Computed properties of LuHI (R-3m)

This crystal was built from LuHCl (R-3m) by replacing Cl by I.

r2SCAN+D3(BJ): meta-GGA DFT (our DFT code), gave the structure
HSE06+D3(BJ): hybrid DFT (our DFT code), relaxed for itself
rVV10: plane-wave DFT (our DFT code), relaxed for itself
BEEF-vdW: plane-wave DFT (VASP), relaxed for itself

Computing times, on virtual CPUs of a shared Intel Xeon server
Method | k-points | One run
r2SCAN+D3(BJ) (our DFT code) | 12×12×12 | 3 min on 2 CPUs
rVV10 (our DFT code) | 12×12×12 | 3 min on 1 CPU
BEEF-vdW (VASP) | 12×12×12 | not given
r2SCAN (our DFT code) | 12×12×12 | 4 min on 1 CPU
HSE06+D3(BJ) (our DFT code) | 10×10×10 | 2.5 min on 16 CPUs
One run is the wall time to compute the 6-atom cell from scratch, at fixed geometry with those k-points, plus any analysis of its bands, orbitals and charges, which differs between methods.

The formation energy's elemental references include the I2 molecule. HSE06+D3(BJ) (our DFT code): In tests on layered crystals, this functional made a layer's own lattice about 1% too small, and put the layers about 3% too close. HSE06+D3(BJ) tends to make a metal's bands too wide and its moments too large, so a GGA is often nearer to measurement. BEEF-vdW is a GGA with nonlocal correlation for dispersion forces, fitted with surface chemistry in mind. The density of states is a broadened average over interpolated bands, and can be 20% or more from the value at the Fermi level itself. A review of the runs doubts the density of states, as the average over energy may be far from the value at the Fermi level itself, and can even change the other way.

data_LuHI
_symmetry_space_group_name_H-M 'R-3m'
_symmetry_Int_Tables_number 166
_cell_length_a 3.832
_cell_length_b 3.832
_cell_length_c 30.559
_cell_angle_alpha 90
_cell_angle_beta 90
_cell_angle_gamma 120
loop_
_atom_site_label
_atom_site_fract_x
_atom_site_fract_y
_atom_site_fract_z
H1 0 0 0.1945
I1 0 0 0.392
Lu1 0 0 0.1257

Formation energy (eV/atom): r2SCAN+D3(BJ) gives −1.217, HSE06+D3(BJ) gives −1.285, rVV10 gives −1.090, BEEF-vdW gives −0.963
Volume per atom (Å³): r2SCAN+D3(BJ) gives 21.59, HSE06+D3(BJ) gives 20.59, rVV10 gives 22.05, BEEF-vdW gives 23.30
Bulk modulus (GPa): rVV10 gives 35
Density of states at E_F (states/eV per atom): r2SCAN+D3(BJ) gives 0.20, HSE06+D3(BJ) gives 0.11, rVV10 gives 0.29, BEEF-vdW gives 0.34
Shear modulus (GPa): rVV10 gives 16
Highest phonon at Γ (cm⁻¹): r2SCAN+D3(BJ) gives 1190, rVV10 gives 1135

It has no band gap in r2SCAN+D3(BJ), and the states at the Fermi level are mainly Lu d. It has none in HSE06+D3(BJ) either.

At 0 K, r2SCAN+D3(BJ) finds no imaginary vibration at the zone centre.